Relaxed structures from a DFT study of In2O3 (Ia-3) with Ti on 3.12% of the In sites (9.5×10²⁰ cm⁻³); periodic array of neutral dopants, site beside 6 O, at the undoped r2SCAN lattice

They can include metastable forms, forms that only their symmetry keeps from distorting, and reference structures, such as a clean host or a free molecule. Many lattices were held, and may come from another functional.

A doped cell (31 In, 48 O and 1 Ti atoms), relaxed in r2SCAN on the undoped crystal's lattice:
80
Lattice="10.1568 0 0 0 10.1568 0 0 0 10.1568" pbc="T T T"
Ti 0 0 0
In 5.078 0 0
In 7.634 2.175 0.017
In 2.534 2.875 0.021
In 0 5.078 0
In 5.078 5.078 0
O 8.828 8.892 0.817
O 3.685 1.351 0.963
O 6.52 3.737 0.971
O 1.42 6.469 0.966
O 9.339 1.328 1.265
O 6.05 6.522 1.328
O 4.062 8.744 1.341
O 1.265 9.339 1.328
O 6.469 0.966 1.42
O 0.963 3.685 1.351
O 3.735 4.115 1.428
O 8.815 6.094 1.413
In 5.091 2.552 2.203
In 0.017 7.634 2.175
In 2.875 0.021 2.534
In 7.281 5.093 2.537
In 7.982 10.14 2.523
In 2.203 5.091 2.552
In 0.021 2.534 2.875
In 5.064 7.62 2.876
O 8.828 4.107 3.635
O 6.42 9.185 3.637
O 1.351 0.963 3.685
O 4.115 1.428 3.735
O 6.057 3.659 3.738
O 3.738 6.057 3.659
O 0.971 6.52 3.737
O 9.19 8.737 3.687
O 8.744 1.341 4.062
O 1.428 3.735 4.115
O 6.498 6.419 4.1
O 3.635 8.828 4.107
In 0 0 5.078
In 5.078 0 5.078
In 2.552 2.203 5.091
In 7.62 2.876 5.064
In 0 5.078 5.078
In 5.078 5.078 5.078
In 2.537 7.281 5.093
In 7.605 7.953 5.066
O 8.729 6.422 6.042
O 6.522 1.328 6.05
O 3.659 3.738 6.057
O 1.413 8.815 6.094
O 9.185 3.637 6.42
O 4.1 6.498 6.419
O 6.042 8.729 6.422
O 3.737 0.971 6.52
O 0.966 1.42 6.469
O 6.419 4.1 6.498
O 1.328 6.05 6.522
O 8.806 9.194 6.472
In 5.093 2.537 7.281
In 10.136 7.623 7.282
In 2.175 0.017 7.634
In 2.876 5.064 7.62
In 7.953 5.066 7.605
In 7.282 10.136 7.623
In 10.14 2.523 7.982
In 5.066 7.605 7.953
O 1.341 4.062 8.744
O 6.422 6.042 8.729
O 3.687 9.19 8.737
O 8.892 0.817 8.828
O 6.094 1.413 8.815
O 4.107 3.635 8.828
O 9.194 6.472 8.806
O 0.817 8.828 8.892
O 8.737 3.687 9.19
O 3.637 6.42 9.185
O 6.472 8.806 9.194
O 1.328 1.265 9.339
In 7.623 7.282 10.136
In 2.523 7.982 10.14

A doped cell (31 In, 48 O and 1 Ti atoms), relaxed in r2SCAN on the undoped crystal's lattice:
80
Lattice="10.1568 0 0 0 10.1568 0 0 0 10.1568" pbc="T T T"
In 0.002 0.016 0.008
In 2.533 2.873 0.008
In 2.547 7.957 0.001
In 5.074 10.145 0.005
O 3.652 1.336 0.971
O 6.515 3.736 0.981
O 1.427 6.417 0.959
O 8.735 8.822 0.967
O 9.17 1.453 1.324
O 0.948 3.661 1.327
O 6.06 6.495 1.305
O 4.109 8.725 1.338
O 6.414 0.97 1.418
O 3.74 4.103 1.427
O 8.824 6.04 1.406
O 1.338 9.187 1.427
In 5.08 2.537 2.209
In 0.004 7.621 2.198
In 2.879 0 2.54
In 7.95 0 2.539
In 2.196 5.079 2.539
In 7.287 5.078 2.54
In 0.004 2.536 2.881
In 5.081 7.619 2.87
O 1.339 0.97 3.652
O 4.11 1.431 3.741
O 8.825 4.117 3.672
O 3.74 6.054 3.652
O 6.415 9.187 3.66
O 6.06 3.662 3.774
O 0.949 6.496 3.751
O 9.17 8.705 3.754
O 8.735 1.335 4.111
O 1.428 3.74 4.119
O 6.515 6.421 4.098
O 3.653 8.82 4.108
In 5.075 0.012 5.074
In 2.547 2.2 5.078
In 7.638 2.888 5.084
In 5.09 5.096 5.082
In 10.154 5.071 5.096
In 2.534 7.284 5.071
In 7.602 7.946 5.098
In 0.002 10.142 5.07
O 6.501 1.387 6.063
O 3.704 3.741 6.055
O 1.414 8.81 6.06
O 8.584 6.299 6.209
O 0.957 1.431 6.403
O 4.105 6.502 6.417
O 6.043 8.754 6.418
O 3.734 0.976 6.506
O 9.141 3.716 6.467
O 1.317 6.053 6.507
O 8.812 9.143 6.511
O 6.521 4.209 6.606
In 5.079 2.537 7.291
In 10.154 7.611 7.304
In 2.193 0 7.617
In 7.278 0 7.618
In 2.88 5.078 7.618
Ti 7.923 5.079 7.619
In 10.154 2.546 7.93
In 5.079 7.62 7.944
O 6.52 5.95 8.629
O 8.812 1.016 8.724
O 1.315 4.104 8.728
O 3.733 9.181 8.73
O 6.042 1.403 8.818
O 4.104 3.655 8.819
O 9.14 6.442 8.767
O 0.956 8.727 8.832
O 8.579 3.859 9.025
O 1.413 1.347 9.175
O 3.703 6.416 9.181
O 6.501 8.771 9.173
In 7.601 2.211 10.138
In 10.153 5.086 10.139
In 5.09 5.061 10.154
In 7.637 7.269 10.152
